Relaxed structures: Ga2Se3

In Ga2Se3, every Se atom was replaced by S or Te. Each began in the structure of Ga2Se3, and the atoms and the lattice relaxed within its symmetry.

Ga2S3 (Cc), relaxed in PBE (GPAW):
{"group": "Cc", "cell": {"a": 6.513, "b": 11.464, "c": 6.465, "beta": 108.64}, "sites": [["Ga", "4a", 0.0323, 0.2478, 0.5057], ["Ga", "4a", 0.4993, 0.0846, 0.5017], ["S", "4a", 0.1364, 0.0876, 0.3647], ["S", "4a", 0.1479, 0.2476, 0.8903], ["S", "4a", 0.1543, 0.4212, 0.3852]]}

Ga2Te3 (Cc), relaxed in PBE (GPAW):
{"group": "Cc", "cell": {"a": 7.344, "b": 12.88, "c": 7.317, "beta": 108.83}, "sites": [["Ga", "4a", 0.0011, 0.4132, 0.0015], ["Ga", "4a", 0.0301, 0.2512, 0.5058], ["Te", "4a", 0.1291, 0.0851, 0.3578], ["Te", "4a", 0.14, 0.2367, 0.8938], ["Te", "4a", 0.1699, 0.4234, 0.3888]]}

Ga2S3 (Cc), held on the lattice of Ga2Se3, relaxed in PBE (GPAW):
{"group": "Cc", "cell": {"a": 6.812, "b": 11.985, "c": 6.775, "beta": 108.64}, "sites": [["Ga", "4a", 0.0369, 0.2536, 0.5101], ["Ga", "4a", 0.4974, 0.0874, 0.5035], ["S", "4a", 0.1275, 0.4245, 0.3783], ["S", "4a", 0.149, 0.1043, 0.371], ["S", "4a", 0.1594, 0.2594, 0.8847]]}
